Ni2PCl (P3m1)

Ni2PCl was built from Mn2PCl (P3m1; itself made from CdS by substitution) by replacing Mn by Ni.

How was it computed?
PBEsol: plane-wave DFT (VASP), gave the structure
PET-OMat-S: machine-learned potential, relaxed for itself

Computing times, on virtual CPUs of a shared server
Method | k-points | One run
PBEsol (VASP) | 14×14×5 | 3.7 min on 2 CPUs
PET-OMat-S | n/a | under 1 s on 1 CPU
One run is the wall time to compute the 4-atom cell from scratch, at fixed geometry with those k-points, plus any analysis of its bands, orbitals and charges, which differs between methods.

A machine-learned potential finds that this structure, once disturbed, distorts and gains at least 135 meV per atom. The density of states is a broadened average over interpolated bands, and can be 20% or more from the value at the Fermi level itself. The formation energy's elemental references include orthorhombic P. The Fermi velocity is from interpolated bands, which at times puts it 10 to 20% too low. The spins were started parallel, and another order may lie lower.

Where are the atoms?
The crystal is trigonal (P3m1). Its primitive cell in POSCAR format:
Ni2PCl
1.0
3.1043 0 0
-1.5522 2.6884 0
0 0 7.0504
P Cl Ni
1 1 2
Direct
0.6667 0.3333 0.3455
0 0 0.838
0 0 0.5209
0.6667 0.3333 0.0495

What does the calculation predict?
Formation energy (eV/atom): PBEsol gives −0.183, PET-OMat-S gives −0.203
Spin moment per atom (μB): PBEsol gives 0.11
Volume per atom (Å³): PBEsol gives 14.71, PET-OMat-S gives 15.88
Bulk modulus (GPa): PET-OMat-S gives 67
Density of states at E_F (states/eV per atom): PBEsol gives 0.93
Mean Fermi velocity (10⁵ m/s): PBEsol gives 1.4

It has no band gap in PBEsol, and the states at the Fermi level are mainly Ni d. Local-orbital LDA in the program CP2K has no result, as it failed a test of convergence.

What is known of its stability?
At 0 K, PET-OMat-S finds it unstable, with imaginary vibration in a supercell of 64 atoms (down to 134i cm⁻¹).